Relaxed structures from a DFT study of interstitial As in AlF3 (R-3c)

They can include metastable forms and reference structures, such as a clean host or a free molecule. Learned potentials proposed many of the starting structures, and made any amorphous part.

A periodic cell (Al16AsF48, charge -3), relaxed in r2SCAN:
65
Lattice="-4.884 -8.4593 0 -9.768 0 0 -4.884 -2.8198 -8.323" pbc="T T T"
Al -17.115 -7.105 -8.319
Al -12.187 -7.037 -8.254
Al -4.913 -2.802 -8.22
F -11.053 -4.011 -7.816
F -13.673 -7.771 -7.442
F -8.667 -4 -7.352
F -9.402 -9.811 -7.255
F -16.125 -8.207 -7.312
F -8.814 -7.351 -7.335
F -6.904 -5.709 -7.254
F -13.8 -4.017 -7.262
F -11.139 -8.077 -7.236
F -6.347 -3.16 -7.182
F -14.488 -10.173 -7.13
F -12.177 -5.822 -6.995
F -12.052 -2.396 -6.625
Al -14.719 -8.633 -6.264
Al -7.346 -4.286 -6.209
Al -9.692 -8.438 -6.138
Al -12.413 -4.02 -6.086
F -8.101 -8.359 -5.306
F -15.081 -7.147 -5.324
F -10.932 -9.357 -5.196
F -13.279 -8.889 -5.199
F -8.455 -5.265 -5.188
F -5.991 -4.735 -5.167
F -10.877 -4.528 -5.212
F -7.771 -2.861 -5.168
F -15.629 -9.553 -5.073
F -10.195 -7.009 -5.113
F -13.304 -5.515 -5.006
As -3.946 -2.699 -4.447
Al -4.991 -5.832 -4.107
Al -9.899 -5.547 -4.116
Al -7.359 -1.451 -4.116
Al -7.279 -9.549 -3.971
F -6.609 -6.219 -3.402
F -9.483 -4.064 -3.183
F -11.808 -8.501 -3.078
F -13.746 -6.947 -3.06
F -11.351 -5.975 -3.101
F -6.191 -8.427 -3.007
F -6.542 -2.56 -2.983
F -8.8 -1.687 -3.046
F -8.356 -8.534 -2.925
F -8.943 -6.345 -2.866
F -11.226 -2.349 -2.888
F -4.945 -4.798 -2.633
Al -4.844 -3.002 -2.258
Al -7.394 -7.17 -2.107
Al -12.272 -7.125 -2.043
Al -9.807 -2.763 -1.995
F -4.858 -1.355 -1.466
F -7.449 -5.526 -1.156
F -3.406 -3.281 -1.099
F -13.249 -8.178 -0.959
F -10.816 -7.488 -1.04
F -12.658 -5.728 -1.003
F -10.763 -3.954 -0.989
F -8.399 -3.193 -0.985
F -5.92 -7.379 -0.928
F -10.237 -1.417 -0.897
F -5.887 -3.553 -0.803
F -8.3 -7.842 -0.703
Al -4.907 -0.195 -0.079

A periodic cell (Al16AsF48, charge -1), relaxed in r2SCAN:
65
Lattice="-4.884 -8.4593 0 -9.768 0 0 -4.884 -2.8198 -8.323" pbc="T T T"
F -14.124 -9.749 -7.595
F -9.387 -9.889 -7.36
F -13.644 -3.911 -7.359
F -6.323 -3.203 -7.353
F -16.095 -8.127 -7.34
F -11.205 -8.128 -7.327
F -8.781 -7.422 -7.315
F -13.634 -7.307 -7.342
F -6.963 -5.653 -7.31
F -11.772 -5.617 -7.349
F -8.783 -3.85 -7.282
F -11.21 -3.091 -7.228
Al -14.571 -8.419 -6.361
Al -9.791 -8.494 -6.279
Al -12.269 -4.248 -6.268
Al -7.333 -4.239 -6.276
F -12.912 -8.648 -5.376
F -8.392 -8.852 -5.265
F -15.068 -6.988 -5.34
F -13.236 -5.372 -5.264
F -7.61 -2.821 -5.263
F -10.713 -9.582 -5.213
F -10.198 -7.068 -5.242
F -8.377 -5.271 -5.22
F -10.853 -4.633 -5.247
F -5.899 -4.591 -5.247
F -12.897 -2.957 -5.18
As -15.148 -10.116 -4.966
Al -12.211 -9.866 -4.206
Al -14.673 -5.676 -4.21
Al -9.82 -5.65 -4.202
Al -2.619 -1.507 -4.128
F -14.719 -8.837 -3.623
F -11.245 -6.011 -3.166
F -6.348 -6.04 -3.187
F -6.261 -2.524 -3.193
F -11.79 -8.487 -3.136
F -7.212 -8.477 -3.149
F -13.642 -6.663 -3.145
F -8.828 -6.664 -3.121
F -9.461 -4.27 -3.134
F -4.485 -4.268 -3.143
F -4.024 -1.741 -3.104
F -8.469 -2.037 -2.959
F -11.484 -2.579 -2.784
Al -12.246 -7.071 -2.128
Al -7.382 -7.078 -2.125
Al -9.824 -2.855 -2.1
Al -4.93 -2.862 -2.085
F -8.376 -8.189 -1.1
F -13.247 -8.129 -1.087
F -10.831 -7.441 -1.09
F -5.937 -7.442 -1.111
F -12.653 -5.661 -1.075
F -7.736 -5.668 -1.073
F -5.918 -3.944 -1.082
F -10.169 -1.448 -1.052
F -10.755 -3.953 -0.986
F -8.386 -3.238 -1.024
F -3.514 -3.198 -1.03
F -5.367 -1.46 -0.993
Al -14.674 -8.48 -0.067
Al -9.788 -8.451 -0.034
Al -12.228 -4.262 -0.026
Al -7.325 -4.24 -0.039

A periodic cell (Al16AsF48, charge +1), relaxed in r2SCAN:
65
Lattice="-4.884 -8.4593 0 -9.768 0 0 -4.884 -2.8198 -8.323" pbc="T T T"
Al -9.758 -11.271 -8.306
Al -17.092 -7.064 -8.306
Al -9.781 -2.817 -8.307
F -14.21 -9.87 -7.289
F -9.306 -9.873 -7.289
F -16.105 -8.158 -7.293
F -11.203 -8.131 -7.284
F -13.651 -7.382 -7.276
F -8.769 -7.374 -7.295
F -11.774 -5.639 -7.282
F -6.892 -5.646 -7.299
F -13.651 -3.909 -7.295
F -8.759 -3.898 -7.307
F -6.318 -3.154 -7.304
F -11.217 -3.127 -7.291
Al -14.67 -8.465 -6.275
Al -9.756 -8.469 -6.28
Al -12.209 -4.216 -6.278
Al -7.324 -4.231 -6.247
F -8.458 -5.388 -5.367
F -5.758 -4.626 -5.363
F -7.761 -2.669 -5.369
F -15.646 -9.548 -5.21
F -10.75 -9.536 -5.222
F -8.33 -8.777 -5.214
F -13.249 -8.703 -5.187
F -15.105 -7.07 -5.215
F -10.258 -7.117 -5.197
F -13.13 -5.331 -5.199
F -10.789 -4.54 -5.223
F -12.653 -2.825 -5.211
Al -12.217 -9.768 -4.255
Al -9.853 -5.696 -4.257
Al -17.095 -9.867 -4.198
Al -14.561 -5.681 -4.25
F -11.797 -8.459 -3.124
F -6.916 -8.456 -3.137
F -13.63 -6.71 -3.131
F -8.673 -6.56 -3.132
F -6.258 -6.059 -3.123
F -11.2 -5.999 -3.131
F -9.471 -4.227 -3.144
As -7.344 -4.223 -3.147
F -4.595 -4.228 -3.136
F -11.202 -2.46 -3.127
F -6.255 -2.397 -3.147
F -8.672 -1.897 -3.132
F -3.86 -1.751 -3.128
Al -12.21 -7.051 -2.06
Al -7.333 -7.14 -2.009
Al -9.848 -2.766 -2.008
Al -4.795 -2.781 -2.014
F -8.365 -8.202 -1.072
F -12.653 -5.632 -1.053
F -3.366 -3.134 -1.062
F -10.252 -1.341 -1.072
F -13.215 -8.138 -1.046
F -10.765 -7.372 -1.045
F -5.867 -7.378 -1.038
F -10.786 -3.921 -1.042
F -5.33 -1.392 -1.046
F -7.761 -5.774 -0.903
F -5.778 -3.837 -0.92
F -8.458 -3.078 -0.892
Al -7.329 -4.228 -0.004

A periodic cell (Al16AsF48, charge +3), relaxed in r2SCAN:
65
Lattice="-4.884 -8.4593 0 -9.768 0 0 -4.884 -2.8198 -8.323" pbc="T T T"
F -9.325 -9.873 -7.304
F -11.273 -8.178 -7.312
F -16.133 -8.134 -7.297
F -13.671 -7.334 -7.328
F -8.832 -7.337 -7.306
F -6.897 -5.681 -7.336
F -11.818 -5.643 -7.29
F -13.742 -3.915 -7.34
F -6.367 -3.151 -7.291
F -14.307 -9.908 -7.158
F -8.812 -3.846 -7.154
F -11.196 -3.178 -7.16
Al -9.813 -8.462 -6.337
Al -14.67 -8.331 -6.308
Al -12.384 -4.271 -6.314
Al -7.266 -4.327 -6.308
F -10.743 -9.571 -5.238
F -15.725 -9.486 -5.167
F -13.266 -8.862 -5.207
F -8.389 -8.713 -5.238
F -10.315 -7.098 -5.247
F -15.109 -7.042 -5.201
F -13.276 -5.297 -5.205
F -8.42 -5.283 -5.204
F -10.847 -4.603 -5.161
F -5.933 -4.577 -5.195
F -12.625 -2.793 -5.208
F -7.751 -2.837 -5.152
As -9.803 -2.829 -4.889
Al -7.548 -9.775 -4.153
Al -9.801 -5.852 -4.155
Al -12.081 -9.758 -4.147
Al -4.926 -5.642 -4.121
F -9.394 -4.13 -3.292
F -11.15 -2.528 -3.283
F -8.884 -1.804 -3.284
F -6.955 -8.513 -3.071
F -11.776 -8.411 -3.109
F -8.785 -6.784 -3.113
F -13.659 -6.718 -3.134
F -11.197 -5.965 -3.081
F -6.374 -6.001 -3.13
F -4.511 -4.211 -3.129
F -6.396 -2.448 -3.075
F -3.98 -1.732 -3.11
Al -12.267 -7.032 -2.045
Al -7.346 -7.047 -2.046
Al -4.935 -2.844 -2.047
Al -9.813 -2.817 -1.914
F -13.263 -8.17 -1.071
F -7.837 -5.609 -1.081
F -10.811 -3.957 -1.086
F -8.328 -3.12 -1.084
F -3.45 -3.138 -1.073
F -10.297 -1.378 -1.09
F -8.364 -8.109 -0.986
F -10.843 -7.378 -0.978
F -5.922 -7.338 -1.027
F -12.727 -5.649 -1.035
F -5.909 -3.93 -1.039
F -5.347 -1.434 -0.982
Al -9.811 -8.461 -0.026
Al -4.938 -8.417 -0.025
Al -2.517 -4.262 -0.026
Al -7.329 -4.244 -0.026

A periodic cell (Al16AsF48, charge -2, atomic moments summing to 0.5 μB), relaxed in r2SCAN:
65
Lattice="-4.884 -8.4593 0 -9.768 0 0 -4.884 -2.8198 -8.323" pbc="T T T"
Al -7.385 -7.075 -8.287
F -14.096 -9.687 -7.696
F -11.176 -8.149 -7.389
F -13.695 -7.299 -7.367
F -13.709 -3.973 -7.36
F -11.327 -3.221 -7.437
F -6.347 -3.221 -7.394
F -9.387 -9.932 -7.32
F -8.815 -7.454 -7.291
F -11.799 -5.668 -7.311
F -7.069 -5.626 -7.255
F -8.802 -3.813 -7.294
F -16.119 -8.073 -7.244
Al -14.554 -8.441 -6.301
Al -12.291 -4.245 -6.276
Al -9.812 -8.54 -6.239
Al -7.381 -4.162 -6.244
F -12.862 -8.587 -5.574
F -10.193 -7.069 -5.268
F -13.281 -5.379 -5.272
F -5.938 -4.602 -5.268
F -7.569 -2.717 -5.284
F -10.751 -9.532 -5.177
F -8.366 -8.842 -5.229
F -15.059 -7.04 -5.224
F -8.425 -5.181 -5.164
F -10.912 -4.713 -5.237
F -12.971 -2.973 -5.196
As -10.306 -1.9 -5.235
Al -9.852 -5.699 -4.187
Al -4.927 -5.636 -4.201
Al -2.507 -1.512 -4.154
Al -12.496 -9.696 -4.13
F -13.9 -8.756 -3.482
F -8.798 -6.78 -3.191
F -11.3 -6.039 -3.193
F -6.377 -5.995 -3.185
F -4.562 -4.172 -3.2
F -6.296 -2.36 -3.152
F -6.953 -8.492 -3.149
F -11.631 -8.426 -3.119
F -8.55 -2.431 -3.09
F -3.922 -1.708 -3.097
F -13.684 -6.479 -3.014
F -9.57 -4.47 -2.959
F -11.456 -2.651 -2.816
Al -12.265 -7.084 -2.124
Al -7.356 -7.098 -2.145
Al -9.854 -2.934 -2.062
Al -4.954 -2.786 -2.124
F -8.35 -8.204 -1.142
F -10.814 -7.389 -1.098
F -5.912 -7.407 -1.095
F -7.74 -5.658 -1.121
F -5.957 -3.88 -1.103
F -10.157 -1.415 -1.137
F -13.217 -8.123 -1.031
F -12.605 -5.671 -1.011
F -8.413 -3.207 -0.966
F -3.547 -3.232 -1.038
F -5.308 -1.417 -1.016
F -10.791 -3.893 -0.873
Al -9.792 -0.037 -0.07
Al -9.795 -8.407 -0.041
Al -7.345 -4.253 -0.033

A periodic cell (Al16AsF48, atomic moments summing to 0.6 μB), relaxed in r2SCAN:
65
Lattice="-4.884 -8.4593 0 -9.768 0 0 -4.884 -2.8198 -8.323" pbc="T T T"
F -14.093 -9.749 -7.561
F -9.388 -9.894 -7.359
F -13.603 -7.201 -7.427
F -11.722 -5.6 -7.364
F -13.624 -3.905 -7.352
F -16.046 -8.146 -7.33
F -11.211 -8.126 -7.3
F -8.757 -7.442 -7.298
F -6.95 -5.662 -7.298
F -8.794 -3.861 -7.272
F -6.321 -3.214 -7.346
F -11.196 -3.048 -7.184
Al -14.442 -8.337 -6.465
Al -9.777 -8.508 -6.276
Al -12.25 -4.258 -6.269
Al -7.337 -4.245 -6.274
F -12.924 -8.674 -5.392
F -15.016 -6.969 -5.406
F -13.213 -5.37 -5.264
F -7.711 -2.792 -5.29
F -10.697 -9.618 -5.201
F -8.371 -8.916 -5.249
F -10.182 -7.09 -5.233
F -8.368 -5.28 -5.213
F -10.821 -4.587 -5.23
F -5.911 -4.567 -5.227
F -12.87 -2.969 -5.137
As -15.325 -9.821 -4.981
Al -14.666 -5.669 -4.217
Al -9.808 -5.67 -4.198
Al -7.28 -1.429 -4.205
Al -2.735 -1.585 -4.019
F -14.813 -8.708 -3.683
F -6.339 -6.096 -3.211
F -11.236 -6.028 -3.171
F -4.503 -4.252 -3.154
F -8.658 -2.005 -3.156
F -7.267 -8.552 -3.098
F -11.823 -8.51 -3.134
F -8.822 -6.682 -3.113
F -13.632 -6.649 -3.144
F -9.465 -4.273 -3.138
F -6.36 -2.561 -3.115
F -4.141 -1.737 -3.061
F -11.456 -2.617 -2.83
Al -12.242 -7.07 -2.121
Al -7.384 -7.092 -2.116
Al -9.8 -2.894 -2.061
Al -4.963 -2.892 -2.043
F -8.382 -8.187 -1.074
F -13.252 -8.132 -1.094
F -10.825 -7.45 -1.081
F -5.939 -7.463 -1.115
F -12.626 -5.66 -1.062
F -7.724 -5.662 -1.077
F -5.84 -4.033 -1.057
F -8.273 -3.193 -1.124
F -10.152 -1.462 -1.067
F -10.723 -3.957 -0.961
F -3.49 -3.2 -1.039
F -5.396 -1.491 -0.95
Al -7.267 -4.225 -0.07
Al -9.788 -0.029 -0.063
Al -9.788 -8.462 -0.03
Al -12.217 -4.267 -0.011

A periodic cell (Al16AsF48, charge +2, atomic moments summing to 0.7 μB), relaxed in r2SCAN:
65
Lattice="-4.884 -8.4593 0 -9.768 0 0 -4.884 -2.8198 -8.323" pbc="T T T"
Al -19.511 -11.258 -8.309
Al -14.683 -11.267 -8.31
Al -17.09 -7.083 -8.308
Al -12.211 -7.049 -8.258
F -14.199 -9.87 -7.292
F -9.289 -9.87 -7.293
F -16.113 -8.17 -7.292
F -11.197 -8.149 -7.296
F -13.668 -7.378 -7.292
F -8.774 -7.36 -7.292
F -6.878 -5.658 -7.289
F -11.764 -5.623 -7.295
F -13.66 -3.919 -7.293
F -8.784 -3.903 -7.295
F -11.229 -3.11 -7.293
F -6.314 -3.131 -7.293
Al -14.683 -8.471 -6.276
Al -9.742 -8.48 -6.278
Al -12.207 -4.196 -6.278
Al -7.327 -4.23 -6.329
F -15.643 -9.552 -5.207
F -10.761 -9.545 -5.228
F -8.326 -8.771 -5.209
F -13.244 -8.726 -5.22
F -15.099 -7.055 -5.225
F -10.243 -7.106 -5.224
F -13.148 -5.318 -5.226
F -8.381 -5.3 -5.241
F -5.875 -4.603 -5.233
F -10.775 -4.545 -5.226
F -12.661 -2.824 -5.208
F -7.729 -2.782 -5.241
Al -17.094 -9.868 -4.205
Al -12.223 -9.747 -4.25
Al -14.538 -5.687 -4.246
Al -9.87 -5.713 -4.25
F -11.783 -8.452 -3.129
F -6.899 -8.466 -3.135
F -13.635 -6.722 -3.131
F -8.69 -6.592 -3.134
F -11.213 -5.983 -3.132
F -6.282 -6.029 -3.127
F -9.418 -4.231 -3.131
As -7.334 -4.226 -3.131
F -4.581 -4.229 -3.132
F -11.211 -2.477 -3.133
F -6.277 -2.428 -3.14
F -8.687 -1.871 -3.131
F -3.866 -1.737 -3.131
Al -12.211 -7.05 -2.058
Al -7.34 -7.17 -2.015
Al -4.769 -2.772 -2.016
Al -9.869 -2.747 -2.014
F -13.211 -8.148 -1.055
F -10.76 -7.365 -1.054
F -12.661 -5.634 -1.055
F -8.36 -8.191 -1.042
F -5.877 -7.373 -1.037
F -7.73 -5.675 -1.025
F -10.776 -3.913 -1.037
F -5.875 -3.855 -1.03
F -8.382 -3.158 -1.02
F -3.379 -3.14 -1.036
F -10.243 -1.352 -1.042
F -5.33 -1.403 -1.04

A periodic cell (Al16AsF48, charge +3), relaxed in HSE06:
65
Lattice="-4.884 -8.4593 0 -9.768 0 0 -4.884 -2.8198 -8.323" pbc="T T T"
F -9.304 -9.86 -7.323
F -11.275 -8.199 -7.322
F -16.152 -8.114 -7.264
F -13.675 -7.358 -7.348
F -8.854 -7.324 -7.322
F -11.829 -5.667 -7.263
F -6.921 -5.671 -7.347
F -13.726 -3.901 -7.344
F -6.344 -3.142 -7.266
F -14.34 -9.887 -7.194
F -8.781 -3.831 -7.196
F -11.202 -3.214 -7.202
Al -9.811 -8.463 -6.364
Al -14.667 -8.355 -6.314
Al -12.362 -4.259 -6.315
Al -7.289 -4.311 -6.316
F -10.706 -9.588 -5.266
F -8.389 -8.674 -5.265
F -10.338 -7.124 -5.265
F -13.248 -8.89 -5.219
F -15.06 -7.051 -5.208
F -13.287 -5.251 -5.204
F -8.462 -5.27 -5.218
F -5.965 -4.616 -5.207
F -12.6 -2.763 -5.222
F -15.722 -9.464 -5.118
F -10.865 -4.617 -5.122
F -7.729 -2.84 -5.118
As -9.811 -2.826 -4.708
Al -12.04 -9.763 -4.19
Al -7.567 -9.74 -4.191
Al -9.825 -5.881 -4.19
Al -4.926 -5.641 -4.134
F -9.377 -4.107 -3.263
F -11.14 -2.554 -3.259
F -8.916 -1.806 -3.259
F -6.985 -8.522 -3.063
F -11.802 -8.419 -3.135
F -8.779 -6.758 -3.135
F -13.639 -6.688 -3.139
F -11.175 -5.982 -3.07
F -6.361 -6.037 -3.144
F -4.554 -4.206 -3.138
F -6.393 -2.42 -3.066
F -3.967 -1.751 -3.138
Al -12.269 -7.042 -2.049
Al -7.353 -7.042 -2.049
Al -4.927 -2.84 -2.05
Al -9.812 -2.82 -1.82
F -13.293 -8.176 -1.1
F -7.816 -5.584 -1.106
F -10.803 -3.981 -1.06
F -3.434 -3.165 -1.103
F -8.311 -3.103 -1.061
F -10.319 -1.38 -1.058
F -8.379 -8.07 -0.992
F -10.861 -7.415 -0.996
F -5.937 -7.354 -1.026
F -12.705 -5.663 -1.023
F -5.905 -3.904 -1.022
F -5.303 -1.433 -0.998
Al -9.811 -8.461 -0.015
Al -4.937 -8.404 -0.015
Al -7.316 -4.251 -0.015
Al -2.529 -4.269 -0.015

A periodic cell (Al16AsF48, charge +2, net moment 1 μB), relaxed in HSE06:
65
Lattice="-4.884 -8.4593 0 -9.768 0 0 -4.884 -2.8198 -8.323" pbc="T T T"
Al -19.509 -11.257 -8.311
Al -14.684 -11.266 -8.312
Al -17.09 -7.084 -8.311
Al -12.211 -7.049 -8.249
F -14.22 -9.87 -7.292
F -9.309 -9.87 -7.293
F -16.104 -8.153 -7.293
F -11.191 -8.134 -7.288
F -13.659 -7.391 -7.286
F -8.765 -7.379 -7.294
F -6.896 -5.656 -7.297
F -11.78 -5.625 -7.287
F -13.649 -3.9 -7.293
F -8.775 -3.89 -7.301
F -11.22 -3.128 -7.294
F -6.308 -3.146 -7.3
Al -14.685 -8.472 -6.274
Al -9.741 -8.48 -6.276
Al -12.206 -4.195 -6.276
Al -7.327 -4.23 -6.337
F -15.654 -9.536 -5.204
F -10.768 -9.531 -5.222
F -8.335 -8.788 -5.206
F -13.25 -8.744 -5.218
F -15.081 -7.056 -5.22
F -10.224 -7.102 -5.222
F -13.159 -5.302 -5.222
F -8.39 -5.289 -5.248
F -10.783 -4.559 -5.221
F -5.879 -4.617 -5.244
F -12.642 -2.822 -5.206
F -7.713 -2.779 -5.25
Al -12.225 -9.75 -4.252
Al -14.54 -5.684 -4.25
Al -9.866 -5.714 -4.253
Al -17.094 -9.868 -4.2
F -11.802 -8.457 -3.132
F -6.917 -8.463 -3.129
F -13.631 -6.703 -3.135
F -8.687 -6.586 -3.133
F -11.2 -5.996 -3.136
F -6.29 -6.02 -3.129
F -9.404 -4.232 -3.13
As -7.332 -4.227 -3.131
F -4.595 -4.23 -3.131
F -11.199 -2.464 -3.128
F -6.286 -2.438 -3.137
F -8.685 -1.878 -3.132
F -3.862 -1.756 -3.128
Al -12.211 -7.05 -2.063
Al -7.342 -7.167 -2.012
Al -4.771 -2.775 -2.013
Al -9.865 -2.746 -2.01
F -13.218 -8.13 -1.057
F -10.77 -7.381 -1.058
F -12.642 -5.635 -1.059
F -8.365 -8.173 -1.043
F -5.884 -7.386 -1.042
F -7.714 -5.677 -1.017
F -10.783 -3.899 -1.041
F -5.878 -3.84 -1.018
F -8.39 -3.169 -1.013
F -3.39 -3.155 -1.04
F -10.223 -1.355 -1.044
F -5.313 -1.401 -1.045

A periodic cell (Al16AsF48, charge +1), relaxed in HSE06:
65
Lattice="-4.884 -8.4593 0 -9.768 0 0 -4.884 -2.8198 -8.323" pbc="T T T"
Al -19.523 -11.27 -8.311
Al -14.667 -11.272 -8.312
Al -17.093 -7.067 -8.31
Al -12.212 -7.048 -8.31
F -14.227 -9.869 -7.291
F -9.322 -9.872 -7.291
F -16.097 -8.143 -7.292
F -11.193 -8.119 -7.274
F -13.644 -7.395 -7.268
F -8.762 -7.388 -7.295
F -11.788 -5.635 -7.275
F -6.907 -5.648 -7.309
F -13.644 -3.894 -7.294
F -8.758 -3.885 -7.317
F -6.31 -3.164 -7.314
F -11.212 -3.14 -7.294
Al -14.669 -8.466 -6.271
Al -9.753 -8.47 -6.276
Al -12.21 -4.212 -6.275
Al -7.326 -4.231 -6.271
F -8.464 -5.365 -5.372
F -5.78 -4.64 -5.359
F -7.741 -2.679 -5.37
F -15.656 -9.536 -5.208
F -10.755 -9.525 -5.218
F -8.334 -8.79 -5.211
F -13.252 -8.725 -5.185
F -15.088 -7.069 -5.214
F -10.238 -7.113 -5.192
F -13.144 -5.314 -5.196
F -10.795 -4.552 -5.22
F -12.64 -2.822 -5.208
Al -12.215 -9.776 -4.255
Al -9.85 -5.693 -4.256
Al -17.094 -9.867 -4.193
Al -14.566 -5.679 -4.25
F -11.814 -8.462 -3.128
F -6.931 -8.456 -3.132
F -13.624 -6.695 -3.135
F -8.671 -6.555 -3.134
F -6.264 -6.05 -3.125
F -11.192 -6.011 -3.136
F -9.455 -4.229 -3.139
As -7.342 -4.227 -3.136
F -4.612 -4.23 -3.132
F -11.191 -2.449 -3.125
F -6.262 -2.406 -3.142
F -8.667 -1.907 -3.131
F -3.857 -1.765 -3.127
Al -12.211 -7.051 -2.067
Al -7.331 -7.136 -2.011
Al -9.846 -2.77 -2.007
Al -4.799 -2.781 -2.013
F -8.368 -8.183 -1.075
F -13.219 -8.126 -1.051
F -10.774 -7.383 -1.051
F -12.64 -5.636 -1.055
F -3.38 -3.149 -1.065
F -10.233 -1.346 -1.074
F -5.873 -7.39 -1.043
F -10.793 -3.909 -1.045
F -5.316 -1.39 -1.048
F -7.739 -5.767 -0.902
F -5.789 -3.819 -0.911
F -8.46 -3.1 -0.894

A periodic cell (Al16AsF48, net moment 1 μB), relaxed in HSE06:
65
Lattice="-4.884 -8.4593 0 -9.768 0 0 -4.884 -2.8198 -8.323" pbc="T T T"
F -14.111 -9.759 -7.543
F -9.408 -9.894 -7.357
F -13.596 -7.211 -7.428
F -11.729 -5.597 -7.37
F -16.045 -8.135 -7.332
F -11.206 -8.115 -7.297
F -8.743 -7.454 -7.29
F -6.972 -5.663 -7.299
F -13.615 -3.891 -7.35
F -8.79 -3.854 -7.275
F -6.316 -3.228 -7.347
F -11.188 -3.051 -7.179
Al -14.444 -8.337 -6.47
Al -9.777 -8.509 -6.272
Al -12.242 -4.254 -6.274
Al -7.341 -4.245 -6.275
F -12.93 -8.691 -5.398
F -15 -6.964 -5.407
F -8.378 -8.922 -5.25
F -13.221 -5.352 -5.271
F -7.705 -2.796 -5.29
F -10.699 -9.607 -5.19
F -10.171 -7.088 -5.234
F -8.375 -5.267 -5.21
F -10.823 -4.595 -5.233
F -5.92 -4.574 -5.229
F -12.843 -2.964 -5.138
As -15.317 -9.793 -4.957
Al -14.666 -5.665 -4.221
Al -9.81 -5.669 -4.2
Al -7.284 -1.434 -4.207
Al -2.735 -1.585 -4.021
F -14.815 -8.7 -3.663
F -13.624 -6.634 -3.15
F -6.338 -6.113 -3.224
F -11.231 -6.047 -3.177
F -4.514 -4.252 -3.156
F -8.658 -2.015 -3.163
F -7.279 -8.551 -3.091
F -11.838 -8.516 -3.134
F -8.812 -6.664 -3.116
F -9.48 -4.278 -3.136
F -6.362 -2.555 -3.111
F -4.136 -1.749 -3.065
F -11.447 -2.61 -2.839
Al -12.243 -7.073 -2.123
Al -7.385 -7.091 -2.115
Al -9.8 -2.895 -2.066
Al -4.963 -2.894 -2.044
F -8.398 -8.174 -1.076
F -13.26 -8.118 -1.091
F -10.835 -7.466 -1.081
F -5.949 -7.477 -1.113
F -12.612 -5.661 -1.066
F -7.709 -5.665 -1.073
F -5.842 -4.025 -1.056
F -8.275 -3.204 -1.13
F -10.133 -1.465 -1.066
F -10.723 -3.943 -0.955
F -3.49 -3.212 -1.046
F -5.385 -1.494 -0.951
Al -7.264 -4.223 -0.071
Al -9.789 -0.03 -0.062
Al -9.794 -8.466 -0.027
Al -12.215 -4.268 -0.013

A periodic cell (Al16AsF48, charge -2, net moment 1 μB), relaxed in HSE06:
65
Lattice="-4.884 -8.4593 0 -9.768 0 0 -4.884 -2.8198 -8.323" pbc="T T T"
Al -7.386 -7.078 -8.287
F -14.104 -9.693 -7.694
F -11.176 -8.138 -7.382
F -13.686 -7.294 -7.367
F -13.702 -3.962 -7.363
F -11.318 -3.221 -7.43
F -6.346 -3.243 -7.408
F -9.407 -9.938 -7.316
F -8.809 -7.476 -7.299
F -11.802 -5.663 -7.314
F -8.8 -3.798 -7.289
F -16.114 -8.063 -7.241
F -7.101 -5.63 -7.247
Al -14.545 -8.429 -6.307
Al -12.291 -4.245 -6.277
Al -9.811 -8.541 -6.237
Al -7.383 -4.16 -6.243
F -12.866 -8.592 -5.564
F -10.171 -7.059 -5.278
F -13.286 -5.37 -5.273
F -5.943 -4.611 -5.272
F -7.553 -2.707 -5.298
F -10.741 -9.515 -5.167
F -8.361 -8.85 -5.236
F -15.05 -7.042 -5.215
F -10.914 -4.71 -5.235
F -12.955 -2.971 -5.201
As -10.319 -1.887 -5.247
F -8.429 -5.153 -5.146
Al -9.852 -5.697 -4.186
Al -4.928 -5.634 -4.201
Al -12.503 -9.695 -4.125
Al -2.516 -1.51 -4.145
F -13.892 -8.775 -3.468
F -6.957 -8.487 -3.152
F -8.793 -6.77 -3.194
F -11.302 -6.063 -3.213
F -6.374 -6.001 -3.186
F -4.573 -4.173 -3.204
F -11.636 -8.435 -3.108
F -8.558 -2.455 -3.108
F -6.295 -2.357 -3.141
F -3.921 -1.716 -3.089
F -13.681 -6.478 -3.02
F -9.599 -4.481 -2.943
F -11.444 -2.642 -2.814
Al -12.265 -7.088 -2.128
Al -7.357 -7.095 -2.147
Al -9.853 -2.936 -2.06
Al -4.958 -2.79 -2.123
F -8.357 -8.197 -1.152
F -10.817 -7.396 -1.098
F -5.919 -7.416 -1.096
F -7.733 -5.663 -1.117
F -5.963 -3.88 -1.105
F -10.136 -1.414 -1.142
F -13.222 -8.106 -1.026
F -12.583 -5.668 -1.02
F -8.412 -3.216 -0.972
F -3.553 -3.25 -1.043
F -5.298 -1.423 -1.009
F -10.796 -3.871 -0.861
Al -9.794 -0.038 -0.071
Al -9.793 -8.407 -0.046
Al -7.343 -4.252 -0.034
